Relaxed structures: Pt2Co5NiGe4

In Pt2Co5NiGe4, every Pt atom was replaced by Pd or Ir. Each began in the structure of Pt2Co5NiGe4, and the atoms and the lattice relaxed within its symmetry.

Pd2Co5NiGe4 (Fmm2), spin-polarized, relaxed in r2SCAN (doubtful):
{"group": "Fmm2", "cell": {"a": 7.217, "b": 7.234, "c": 12.075}, "sites": [["Co", "4a", 0, 0, 0.0765], ["Co", "8b", 0.25, 0.25, 0.0765], ["Co", "8c", 0, 0.2446, 0.2405], ["Ge", "8c", 0, 0.2466, 0.9463], ["Ge", "8d", 0.2436, 0, 0.6985], ["Ni", "4a", 0, 0, 0.5735], ["Pd", "8d", 0.2451, 0, 0.3975]]}

Ir2Co5NiGe4 (Fmm2), spin-polarized, relaxed in r2SCAN (doubtful):
{"group": "Fmm2", "cell": {"a": 7.16, "b": 7.217, "c": 11.99}, "sites": [["Co", "4a", 0, 0, 0.0751], ["Co", "8b", 0.25, 0.25, 0.0751], ["Co", "8c", 0, 0.2412, 0.2391], ["Ge", "8c", 0, 0.2467, 0.4386], ["Ge", "8d", 0.2419, 0, 0.7036], ["Ir", "8d", 0.2489, 0, 0.903], ["Ni", "4a", 0, 0, 0.5746]]}
